Relaxed structures: Li4Ag2PbBi

Films of Li4Ag2PbBi with (11-20) faces were cut to different thicknesses. Each has the bulk's composition, and bare surfaces. Indices refer to the conventional cell of the ordered crystal (R3m). On the cubic axes of the simpler crystal in which Pb and Bi aren't told apart, (11-20) is of the type {110}. The in-plane lattice was held at the bulk's, and all atoms relaxed.

The (11-20) surface of Li4Ag2PbBi (R3m), 4.7 Å film, relaxed in PBEsol:
16
Lattice="8.2025 -0.0001 0 -2.7053 7.6977 0 0 0 15.3555" pbc="T T F"
Pb 1.504 7.603 6.224
Li 1.199 2.053 6.34
Bi -1.224 3.779 6.314
Li 3.918 5.915 6.369
Li 4.257 2.795 6.602
Li -1.169 6.629 6.621
Ag 6.714 1.006 6.989
Ag 1.337 4.859 7.055
Ag 2.689 1.01 8.301
Ag 5.361 4.855 8.366
Li 0.183 2.78 8.735
Li 2.904 6.644 8.754
Li 5.271 2.066 8.987
Li -0.153 5.902 9.015
Bi -2.577 7.628 9.042
Pb 2.857 3.754 9.131

The (11-20) surface of Li4Ag2PbBi (R3m), 7.1 Å film, relaxed in PBEsol:
24
Lattice="8.2025 -0.0001 0 -2.7053 7.6977 0 0 0 17.711" pbc="T T F"
Bi -1.259 3.806 6.276
Pb 1.386 7.689 6.317
Li 4.299 2.798 6.397
Li -1.166 6.595 6.376
Li 1.285 2.018 6.749
Ag 6.651 1.034 6.823
Li 4.066 5.796 6.827
Ag 1.296 4.92 6.867
Ag 2.901 0.857 8.855
Li 5.33 2.018 8.855
Li -0.171 3.039 8.855
Pb 2.887 3.725 8.855
Ag 5.677 4.641 8.855
Li -0.131 5.855 8.855
Li 2.562 6.834 8.855
Bi -2.568 7.632 8.855
Ag 1.296 4.92 10.844
Ag 6.651 1.034 10.888
Li 4.066 5.796 10.883
Li 1.285 2.018 10.962
Li 4.299 2.798 11.313
Li -1.166 6.595 11.335
Bi -1.259 3.806 11.435
Pb 1.386 7.689 11.394

The (11-20) surface of Li4Ag2PbBi (R3m), 9.4 Å film, relaxed in PBEsol:
32
Lattice="8.2025 -0.0001 0 -2.7053 7.6977 0 0 0 20.0665" pbc="T T F"
Bi -1.295 3.82 6.146
Pb 1.413 7.665 6.151
Li 1.303 1.999 6.635
Li 3.998 5.832 6.623
Li 4.335 2.742 6.703
Li -1.103 6.566 6.701
Ag 6.58 1.1 6.899
Ag 1.205 4.949 6.899
Ag 5.602 4.67 8.63
Ag 2.941 0.872 8.666
Li -0.15 3.019 8.67
Li 2.606 6.843 8.705
Bi -2.624 7.672 8.849
Pb 2.791 3.804 8.874
Li 5.47 1.917 9.233
Li -0.001 5.808 9.207
Li 4.117 5.766 10.833
Li 1.352 1.959 10.86
Bi -1.271 3.823 11.217
Pb 1.438 7.653 11.193
Ag 6.955 0.822 11.436
Li 3.958 2.994 11.361
Ag 1.588 4.721 11.4
Li -1.503 6.868 11.396
Ag 2.557 1.1 13.168
Ag 5.228 4.949 13.167
Li 5.351 1.983 13.444
Li 0.25 2.717 13.366
Li -0.049 5.848 13.432
Li 2.982 6.591 13.363
Pb 2.765 3.816 13.915
Bi -2.648 7.669 13.92

The (11-20) surface of Li4Ag2PbBi (R3m), 11.8 Å film, relaxed in PBEsol:
40
Lattice="8.2025 -0.0001 0 -2.7053 7.6977 0 0 0 22.4219" pbc="T T F"
Bi -1.319 3.831 6.22
Pb 1.467 7.623 6.176
Li 1.236 2.022 6.624
Li 4.289 2.731 6.647
Li 4.007 5.844 6.639
Li -1.105 6.602 6.626
Ag 6.613 1.088 6.847
Ag 1.22 4.921 6.849
Ag 2.909 0.9 8.622
Ag 5.571 4.72 8.711
Li -0.101 2.996 8.762
Li 2.682 6.797 8.847
Bi -2.619 7.686 8.837
Pb 2.797 3.806 8.863
Li 5.441 1.953 9.073
Li 0.012 5.804 9.068
Pb 3.995 0.041 11.211
Ag 6.795 0.842 11.211
Li 1.379 1.935 11.211
Li 4.079 2.935 11.211
Bi -1.309 3.831 11.211
Ag 1.506 4.821 11.211
Li 4.141 5.722 11.211
Li -1.409 6.727 11.211
Li 5.441 1.953 13.349
Li 0.012 5.804 13.354
Pb 2.797 3.806 13.559
Li 2.682 6.797 13.575
Bi -2.619 7.686 13.585
Li -0.101 2.996 13.66
Ag 5.571 4.72 13.711
Ag 2.909 0.9 13.8
Ag 6.613 1.088 15.575
Ag 1.22 4.921 15.573
Li 1.236 2.022 15.798
Li 4.289 2.731 15.775
Li 4.007 5.844 15.783
Li -1.105 6.602 15.796
Bi -1.319 3.831 16.202
Pb 1.467 7.623 16.245
